Computed properties of WHfMo2S8 (P-6m2)

This crystal was derived from WTiMo2S8 (P-6m2; itself made from MoS2 by substitution) by replacing Ti by Hf.

We optimised the atoms and lattice with plane-wave rev-vdW-DF2 in VASP, keeping the symmetry.

Computing times, on virtual CPUs of a shared Intel Xeon server
Method | k-points | One run
rev-vdW-DF2 (VASP) | 12×12×2 | not given
r2SCAN (Quantum ESPRESSO) | 12×12×2 | 4.6 min on 16 CPUs
HSEsol (VASP) | 7×7×1 | not given
One run is the wall time to compute the 12-atom cell from scratch, at fixed geometry with those k-points, plus any analysis of its bands, orbitals and charges, which differs between methods.

The formation energy's elemental references include the S8 molecule. The density of states is a broadened average over interpolated bands, and can be 20% or more from the value at the Fermi level itself.

The crystal is hexagonal, P-6m2 (No. 187), with a = 3.252 Å, c = 24.587 Å. Its sites are S 2h (1/3, 2/3, 0.1890), 2i (2/3, 1/3, 0.0667), 2h (1/3, 2/3, 0.3143), 2i (2/3, 1/3, 0.4370); Hf 1c (1/3, 2/3, 0); Mo 2i (2/3, 1/3, 0.2517); W 1d (1/3, 2/3, 1/2).

Formation energy (eV/atom): rev-vdW-DF2 gives −1.082
Volume per atom (Å³): rev-vdW-DF2 gives 18.77
Density of states within 0.4 eV of E_F (states/eV per atom): rev-vdW-DF2 gives 0.12

It has no band gap in rev-vdW-DF2, and the states at the Fermi level are mainly Hf d and S p. The tight-binding model GFN1-xTB disagrees on the band gap, giving 0.34 eV.